Relaxed structures: CuBiS2

A uniaxial stress strained CuBiS2 along [001]. Positive strain is tensile. The atoms and the rest of the lattice relaxed, so that the only stress is the imposed one.

CuBiS2 (Pnma), relaxed in r2SCAN:
{"group": "Pnma", "cell": {"a": 6.221, "b": 3.913, "c": 14.458}, "sites": [["Bi", "4c", 0.2368, 0.25, 0.9359], ["Cu", "4c", 0.2414, 0.25, 0.1715], ["S", "4c", 0.1248, 0.75, 0.8194], ["S", "4c", 0.1415, 0.25, 0.5991]]}

CuBiS2 (Pnma), -0.8% uniaxial strain along [001], relaxed in r2SCAN:
{"group": "Pnma", "cell": {"a": 6.235, "b": 3.925, "c": 14.342}, "sites": [["Bi", "4c", 0.2362, 0.25, 0.9369], ["Cu", "4c", 0.2429, 0.25, 0.1715], ["S", "4c", 0.1225, 0.75, 0.8201], ["S", "4c", 0.1396, 0.25, 0.5996]]}

CuBiS2 (Pnma), -0.8% uniaxial strain along [001], relaxed in PBEsol:
{"group": "Pnma", "cell": {"a": 6.18, "b": 3.894, "c": 14.06}, "sites": [["Bi", "4c", 0.229, 0.25, 0.9411], ["Cu", "4c", 0.2482, 0.25, 0.1707], ["S", "4c", 0.1163, 0.75, 0.8201], ["S", "4c", 0.1369, 0.25, 0.5992]]}

CuBiS2 (Pnma), -1.6% uniaxial strain along [001], relaxed in r2SCAN:
{"group": "Pnma", "cell": {"a": 6.249, "b": 3.938, "c": 14.227}, "sites": [["Bi", "4c", 0.2356, 0.25, 0.9379], ["Cu", "4c", 0.2444, 0.25, 0.1716], ["S", "4c", 0.1201, 0.75, 0.8209], ["S", "4c", 0.1376, 0.25, 0.6001]]}

CuBiS2 (Pnma), -1.6% uniaxial strain along [001], relaxed in PBEsol:
{"group": "Pnma", "cell": {"a": 6.197, "b": 3.908, "c": 13.947}, "sites": [["Bi", "4c", 0.2287, 0.25, 0.9421], ["Cu", "4c", 0.2499, 0.75, 0.6709], ["S", "4c", 0.1134, 0.75, 0.821], ["S", "4c", 0.1347, 0.25, 0.5999]]}

CuBiS2 (Pnma), -2.4% uniaxial strain along [001], relaxed in r2SCAN:
{"group": "Pnma", "cell": {"a": 6.263, "b": 3.952, "c": 14.111}, "sites": [["Bi", "4c", 0.2351, 0.25, 0.9389], ["Cu", "4c", 0.246, 0.25, 0.1716], ["S", "4c", 0.1176, 0.75, 0.8217], ["S", "4c", 0.1357, 0.25, 0.6007]]}

CuBiS2 (Pnma), -2.4% uniaxial strain along [001], relaxed in PBEsol:
{"group": "Pnma", "cell": {"a": 6.214, "b": 3.922, "c": 13.833}, "sites": [["Bi", "4c", 0.2284, 0.25, 0.9431], ["Cu", "4c", 0.2481, 0.75, 0.671], ["S", "4c", 0.1106, 0.75, 0.8218], ["S", "4c", 0.1327, 0.25, 0.6006]]}

CuBiS2 (Pnma), -2.4% uniaxial strain along [001], other dimensions held, relaxed in r2SCAN:
{"group": "Pnma", "cell": {"a": 6.222, "b": 3.913, "c": 14.111}, "sites": [["Bi", "4c", 0.2321, 0.25, 0.9396], ["Cu", "4c", 0.2471, 0.25, 0.1718], ["S", "4c", 0.1175, 0.75, 0.8213], ["S", "4c", 0.1346, 0.25, 0.6001]]}

CuBiS2 (Pnma), -2.4% uniaxial strain along [001], other dimensions held, relaxed in PBEsol:
{"group": "Pnma", "cell": {"a": 6.165, "b": 3.88, "c": 13.833}, "sites": [["Bi", "4c", 0.225, 0.25, 0.9438], ["Cu", "4c", 0.2471, 0.75, 0.6712], ["S", "4c", 0.111, 0.75, 0.8214], ["S", "4c", 0.1314, 0.25, 0.6001]]}
